Relaxed structures: Hf2NbTi2C5

Films of Hf2NbTi2C5 with (010) faces were cut to different thicknesses. Each has the bulk's composition, and bare surfaces. Indices refer to the conventional cell of the ordered crystal (Imm2). The in-plane lattice was held at the bulk's, and all atoms relaxed.

Hf2NbTi2C5 (Imm2), relaxed in PBEsol (Quantum ESPRESSO):
{"group": "Imm2", "cell": {"a": 3.151, "b": 4.466, "c": 15.74}, "sites": [["C", "2b", 0, 0.5, 0.2054], ["C", "2b", 0, 0.5, 0.3951], ["C", "2b", 0, 0.5, 0.6041], ["C", "2b", 0, 0.5, 0.7979], ["C", "2b", 0, 0.5, 0.9972], ["Hf", "2a", 0, 0, 0.6031], ["Hf", "2a", 0, 0, 0.9996], ["Nb", "2a", 0, 0, 0.396], ["Ti", "2a", 0, 0, 0.2028], ["Ti", "2a", 0, 0, 0.7988]]}

The (010) surface of Hf2NbTi2C5 (Imm2), 4.5 Å film, relaxed in PBEsol (Quantum ESPRESSO):
20
Lattice="15.7396 0 0 0 3.1515 0 0 0 15.2322" pbc="T T F"
C 12.527 0 6.45
C 0.069 0 6.493
C 6.212 0 6.526
C 9.49 0 6.494
Hf 7.819 1.576 6.497
Hf 14.17 1.576 6.49
C 3.176 0 6.584
Ti 11.046 1.576 6.553
Nb 1.631 1.576 6.676
Ti 4.687 1.576 6.688
Ti 12.557 0 8.544
Nb 9.501 0 8.556
C 11.046 1.576 8.648
Ti 3.176 0 8.679
Hf 6.301 0 8.743
Hf 15.688 0 8.735
C 1.62 1.576 8.738
C 7.939 1.576 8.739
C 14.082 1.576 8.706
C 4.657 1.576 8.782

The (010) surface of Hf2NbTi2C5 (Imm2), 6.7 Å film, relaxed in PBEsol (Quantum ESPRESSO):
30
Lattice="15.7396 0 0 0 3.1515 0 0 0 17.4644" pbc="T T F"
C 0.061 0 6.433
C 6.219 0 6.45
C 3.181 0 6.528
C 9.511 0 6.506
C 12.507 0 6.516
Hf 7.864 1.576 6.519
Hf 14.137 1.576 6.534
Ti 4.691 1.576 6.644
Nb 1.631 1.576 6.655
Ti 11.029 1.576 6.659
Ti 3.183 0 8.732
Hf 6.277 0 8.732
Nb 9.477 0 8.732
Ti 12.562 0 8.732
Hf 15.713 0 8.732
C 1.638 1.576 8.732
C 4.658 1.576 8.732
C 7.907 1.576 8.732
C 11.044 1.576 8.732
C 14.103 1.576 8.732
Nb 1.631 1.576 10.809
Ti 4.691 1.576 10.821
Ti 11.029 1.576 10.805
C 3.181 0 10.936
C 12.507 0 10.948
Hf 7.864 1.576 10.945
Hf 14.137 1.576 10.931
C 0.061 0 11.031
C 6.219 0 11.015
C 9.511 0 10.958

The (010) surface of Hf2NbTi2C5 (Imm2), 8.9 Å film, relaxed in PBEsol (Quantum ESPRESSO):
40
Lattice="15.7396 0 0 0 3.1515 0 0 0 19.6965" pbc="T T F"
C 0.072 0 6.423
C 6.211 0 6.447
C 3.181 0 6.538
C 9.512 0 6.501
C 12.511 0 6.498
Hf 7.863 1.576 6.508
Hf 14.139 1.576 6.508
Nb 1.64 1.576 6.656
Ti 4.689 1.576 6.659
Ti 11.027 1.576 6.664
Hf 6.262 0 8.748
Ti 12.56 0 8.742
Hf 15.723 0 8.745
C 1.639 1.576 8.723
C 7.905 1.576 8.7
C 11.047 1.576 8.74
C 14.105 1.576 8.691
Ti 3.175 0 8.793
Nb 9.486 0 8.75
C 4.649 1.576 8.753
C 12.519 0 10.944
Nb 1.616 1.576 10.947
Ti 11.045 1.576 10.904
Hf 14.132 1.576 10.949
C 0.035 0 10.997
C 3.178 0 10.957
C 6.235 0 11.005
C 9.508 0 10.973
Ti 4.69 1.576 10.955
Hf 7.853 1.576 10.951
Ti 3.157 0 13.033
Nb 9.51 0 13.04
Ti 12.558 0 13.037
Hf 6.269 0 13.188
Hf 15.733 0 13.188
C 1.642 1.576 13.196
C 4.641 1.576 13.198
C 11.051 1.576 13.158
C 14.081 1.576 13.25
C 7.942 1.576 13.274
